Relaxed structures: AlVC2

In AlVC2, every V atom was replaced by Nb or Ta. Each began in the structure of AlVC2, and the atoms and the lattice relaxed within its symmetry.

AlNbC2 (P3m1), relaxed in PBEsol (VASP):
{"group": "P3m1", "cell": {"a": 3.52, "c": 8.832}, "sites": [["Al", "1a", 0, 0, 0.5593], ["Al", "1c", "2/3", "1/3", 0.7673], ["C", "1a", 0, 0, 0.803], ["C", "1b", "1/3", "2/3", 0.2552], ["C", "1c", "2/3", "1/3", 0.0386], ["C", "1c", "2/3", "1/3", 0.531], ["Nb", "1b", "1/3", "2/3", 0.0068], ["Nb", "1c", "2/3", "1/3", 0.2867]]}

AlTaC2 (P3m1), relaxed in PBEsol (VASP):
{"group": "P3m1", "cell": {"a": 3.52, "c": 8.847}, "sites": [["Al", "1a", 0, 0, 0.5602], ["Al", "1c", "2/3", "1/3", 0.7664], ["C", "1a", 0, 0, 0.8026], ["C", "1b", "1/3", "2/3", 0.255], ["C", "1c", "2/3", "1/3", 0.0393], ["C", "1c", "2/3", "1/3", 0.5304], ["Ta", "1b", "1/3", "2/3", 0.0055], ["Ta", "1c", "2/3", "1/3", 0.2886]]}

AlTaC2 (P3m1), held on the lattice of AlVC2, relaxed in PBEsol (VASP):
{"group": "P3m1", "cell": {"a": 3.398, "c": 8.362}, "sites": [["Al", "1a", 0, 0, 0.5588], ["Al", "1c", "2/3", "1/3", 0.7676], ["C", "1a", 0, 0, 0.8065], ["C", "1b", "1/3", "2/3", 0.256], ["C", "1c", "2/3", "1/3", 0.0366], ["C", "1c", "2/3", "1/3", 0.5349], ["Ta", "1b", "1/3", "2/3", 0.9984], ["Ta", "1c", "2/3", "1/3", 0.2892]]}
